Tetragonal Ca2InSbO6 from first principles

Ca2InSbO6 was built from Ba2InVO6 (P4/mmm; itself made from BaTiO3 by substitution) by replacing V by Sb, then replacing Ba by Ca.

VASP relaxed the cell in PBEsol, with PBE PAW potentials (O, Ca_sv, In_d, Sb), a 520 eV cutoff, Gaussian smearing of 0.02 eV. That geometry also served for the hybrid HSE06 (VASP). A copy was also relaxed with the machine-learned potential MACE-MPA-0+D3(BJ) and r2SCAN (VASP).

Computing times, on virtual CPUs of a shared server
Method | k-points | One run
PBEsol (VASP) | 6×6×3 | 74 s on 1 CPU
r2SCAN (VASP) | 6×6×3 | 4.3 min on 1 CPU
HSE06 (VASP) | 3×3×2 | 1.8 min on 4 CPUs
MACE-MPA-0+D3(BJ) | n/a | under 1 s on 1 CPU
One run is the wall time to compute the 10-atom cell from scratch, at fixed geometry with those k-points, plus any analysis of its bands, orbitals and charges, which differs between methods.

A machine-learned potential finds that this structure, once disturbed, distorts and gains at least 182 meV per atom.

Property | Method and value
Band gap (eV) | PBEsol gives 0.29, HSE06 gives 1.65, r2SCAN gives 0.89
Formation energy (eV/atom) | PBEsol gives −2.057, MACE-MPA-0+D3(BJ) gives −2.207
Volume per atom (Å³) | PBEsol gives 13.27, MACE-MPA-0+D3(BJ) gives 13.45, r2SCAN gives 13.26
Mean electronic permittivity | PBEsol gives 4.35
Highest TO phonon at Γ (cm⁻¹) | PBEsol gives 790, MACE-MPA-0+D3(BJ) gives 789

At 0 K, PBEsol finds it unstable, with imaginary vibration at the zone centre (down to 137i cm⁻¹).

data_Ca2InSbO6
_symmetry_space_group_name_H-M 'P4/mmm'
_symmetry_Int_Tables_number 123
_cell_length_a 4.035
_cell_length_b 4.035
_cell_length_c 8.15
_cell_angle_alpha 90
_cell_angle_beta 90
_cell_angle_gamma 90
loop_
_atom_site_label
_atom_site_fract_x
_atom_site_fract_y
_atom_site_fract_z
O1 0 0 0.2645
O2 0 0.5 0
O3 0 0.5 0.5
Sb1 0 0 0.5
In1 0 0 0
Ca1 0.5 0.5 0.2163

In has 6 O at 2.02 to 2.16 Å; Sb has 6 O at 1.92 to 2.02 Å.